Hf4Pt4BiSb3 (Fmm2)

This crystal was modelled from HfNiBi (Pmma) by replacing 75% of the Bi by Sb in an ordered pattern, then replacing Ni by Pt.

Method
The geometry is from r2SCAN+D3(BJ) (500 eV cutoff) under symmetry constraints. Values from the hybrid HSE06+D3(BJ) and rVV10 follow a separate relaxation.

Computing times, on virtual CPUs of a shared AMD EPYC server
Method | k-points | One run
r2SCAN+D3(BJ) | 7×7×7 | 3.2 min on 2 CPUs
rVV10 | 7×7×7 | 2.9 min on 2 CPUs
r2SCAN+rVV10 | 7×7×7 | 3.6 min on 2 CPUs
HSE06+D3(BJ) | 7×7×7 | 3 min on 16 CPUs
One run is the wall time to compute the 12-atom cell from scratch, at fixed geometry with those k-points, plus any analysis of its bands, orbitals and charges, which differs between methods.

A machine-learned potential finds that this structure, once disturbed, distorts and gains at least 19 meV per atom. HSE06+D3(BJ): In tests on layered crystals, this functional made a layer's own lattice about 1% too small, and put the layers about 3% too close. HSE06+D3(BJ) tends to make a metal's bands too wide and its moments too large, so a GGA is often nearer to measurement. The density of states is a broadened average over interpolated bands, and can be 20% or more from the value at the Fermi level itself.

Structure
The crystal is orthorhombic (Fmm2). Its primitive cell in fractional coordinates:
a, b, c = 5.321, 5.321, 10.631 Å; α, β, γ = 79.61°, 100.39°, 73.79°
Pt 0.5869 0.168 0.9189
Pt 0.082 0.6631 0.9189
Pt 0.9168 0.3332 0.0835
Pt 0.4136 0.8364 0.0772
Hf 0.4541 0.2959 0.1581
Hf 0.9541 0.7959 0.1581
Hf 0.5431 0.7069 0.8367
Hf 0.0436 0.2064 0.8367
Sb 0.4527 0.3003 0.6525
Sb 0.9497 0.7973 0.6525
Sb 0.5468 0.7032 0.3436
Bi 0.0566 0.1934 0.3631

Properties
Formation energy (eV/atom): r2SCAN+D3(BJ) gives −0.677, HSE06+D3(BJ) gives −0.722, rVV10 gives −0.570
Volume per atom (Å³): r2SCAN+D3(BJ) gives 22.97, HSE06+D3(BJ) gives 21.72, rVV10 gives 24.14
Density of states within 0.4 eV of E_F (states/eV per atom): r2SCAN+D3(BJ) gives 0.54, HSE06+D3(BJ) gives 0.41, rVV10 gives 0.65

It has no band gap in r2SCAN+D3(BJ). It has none in HSE06+D3(BJ) either.